Monoclinic MoNbW2C2 from first principles

MoNbW2C2 was built from TaNbW2C2 (Pm; itself made from Ta2C by substitution) by replacing Ta by Mo.

Structure relaxed by r2SCAN in our DFT code. Relaxed separately: PBEsol (our DFT code).

Computing times, on virtual CPUs of a shared AMD EPYC server
Method | k-points | One run
r2SCAN (our DFT code) | 9×13×8 | 2.8 min on 1 CPU
PBEsol (our DFT code) | 9×13×8 | 97 s on 1 CPU
OFR2 (VASP) | 9×13×8 | not given
r2SCAN+rVV10 (our DFT code) | 9×13×8 | 2.9 min on 2 CPUs
HSE06 (our DFT code) | 7×11×7 | 2 min on 4 CPUs
HISS (our DFT code) | 7×11×7 | 2 min on 4 CPUs
One run is the wall time to compute the 6-atom cell from scratch, at fixed geometry with those k-points, plus any analysis of its bands, orbitals and charges, which differs between methods.

The formation energy's elemental references include diamond-cubic C. The plasma energy is the unscreened one, from the bands' slopes on the Fermi surface, which was sampled on a fine grid of its own, and not on the k-mesh. It is not the plasmon's energy, which is shifted by transitions between bands. Among metals that have been measured, Drude fits to optical data mostly come within 10% of such values for simple and noble metals. They are up to about 40% lower for transition metals and their compounds, and lower still for strongly correlated ones. The mean over directions is a root mean square. Spin-orbit coupling can matter with W: in tests on metals with 5d elements, it lowered the plasma energy by 5% typically and 17% at most. The resistivity is only the part that phonons cause in a perfect, ordered crystal, by the Boltzmann equation with harmonic phonons and no thermal expansion. In tests, half of 74 compounds measured 1.1 to 2 times r2SCAN's value, or 1.2 to 2.1 times PBEsol's, in part from their defects. A quarter measured more, carbides often several times as much, and a few about a third less than was computed. Spin-orbit coupling is left out, and can matter with W: in tests with Ta, W, Re, Ir and Pt, leaving it out put the resistivity 4 to 36% low. The mean over directions is the inverse of the mean conductivity, and is near a polycrystal's value.

The crystal is monoclinic (Pm). Its primitive cell in extended XYZ format, in Å:
6
Lattice="4.7025 0 -0.0062 0 3.0734 0 -0.0075 0 5.3274" pbc="T T T"
C -0.006 1.537 5.326
C 0.027 0 2.666
Nb 3.471 1.537 3.533
Mo 1.183 1.537 1.765
W 1.159 0 4.452
W 3.544 0 0.891

Property | Method and value
Formation energy (eV/atom) | r2SCAN gives −0.212, PBEsol gives −0.232
Volume per atom (Å³) | r2SCAN gives 12.83, PBEsol gives 12.63
Resistivity from phonons at 300 K (mean over directions), in μΩ cm | r2SCAN gives 14.1, PBEsol gives 12.5
Drude plasma energy (mean over directions), in eV | r2SCAN gives 5.68, PBEsol gives 5.67

It has no band gap in r2SCAN, and the states at the Fermi level are mainly W d and Mo d. It has none in HSE06 or HISS either.

At 0 K, r2SCAN finds no imaginary vibration in a supercell of 144 atoms.